Crystal record: Hf4Zr3TiO4 (Cm)

This crystal was modelled from Ti2O (P-3m1) by making a 1 + 1 superlattice of Ti and Hf (11-20) planes, then replacing 75% of the Ti by Zr in an ordered pattern.

How was it computed?
VASP relaxed the cell in r2SCAN, with PBE PAW potentials (O, Ti_sv, Zr_sv, Hf_pv), a 520 eV cutoff, Gaussian smearing of 0.1 eV. A copy was also relaxed with PBEsol (VASP) and the machine-learned potential MACE-MPA-0.

Computing times, on virtual CPUs of a shared Intel Xeon server
Method | k-points | One run
r2SCAN (VASP) | 6×6×6 | not given
r2SCAN (GPAW) | 6×6×6 | 17 min on 8 CPUs
PBEsol (VASP) | 6×6×6 | not given
MACE-MPA-0 | n/a | under 1 s on 1 CPU
PBEsol+DMFT (w2dynamics) | 6×6×6 | not given
One run is the wall time to compute the 12-atom cell from scratch, at fixed geometry with those k-points, plus any analysis of its bands, orbitals and charges, which differs between methods. DMFT's k-points and times are for primitive cells, which can have fewer atoms, and one run covers its bands and all the iterations of its loop.

The density of states is a broadened average over interpolated bands, and can be 20% or more from the value at the Fermi level itself.

What does the calculation predict?
Property | r2SCAN | PBEsol | MACE-MPA-0
Formation energy (eV/atom) | −1.922 | −1.845 | −1.787
Volume per atom (Å³) | 15.15 | 14.87 | 15.37
Bulk modulus (GPa) | n/a | n/a | 172
Density of states within 0.4 eV of E_F (states/eV per atom) | 0.28 | 0.35 | n/a

It has no band gap in r2SCAN, and the states at the Fermi level are mainly Hf d, Zr d and Ti d. Dynamical mean-field theory (PBEsol+DMFT in w2dynamics; U = 4.6 eV and J = 0.57 eV on Ti d; a static U of 8 eV on O p) describes the paramagnet at 600 K. Such results depend on U and J, and some true Mott insulators stay metals. The paramagnet is a Fermi liquid. It has a mass enhancement of 1.0 and no large unscreened d moment.

What is known of its stability?
At 0 K, MACE-MPA-0 finds no imaginary vibration at the zone centre. Its r2SCAN energy of mixing from HfTiO and HfZrO in the P2/m structure is +11 meV/atom.

Where are the atoms?
The crystal is monoclinic (Cm). Its primitive cell in extended XYZ format, in Å:
12
Lattice="5.1284 -0.0024 3.1968 -5.1284 0.0024 3.1968 0.0033 -5.5446 3.1968" pbc="T T T"
O -0.021 -5.484 3.264
O -0.021 -5.484 6.326
O -0.016 -2.873 4.795
O -0.007 -2.792 7.992
Hf -1.324 -1.842 6.38
Hf -1.324 -1.842 3.211
Hf 1.375 -3.702 3.192
Hf 1.375 -3.702 6.398
Zr -1.346 -4.636 7.992
Zr 1.366 -0.916 4.795
Zr 1.343 -0.926 1.598
Ti -1.377 -4.614 4.795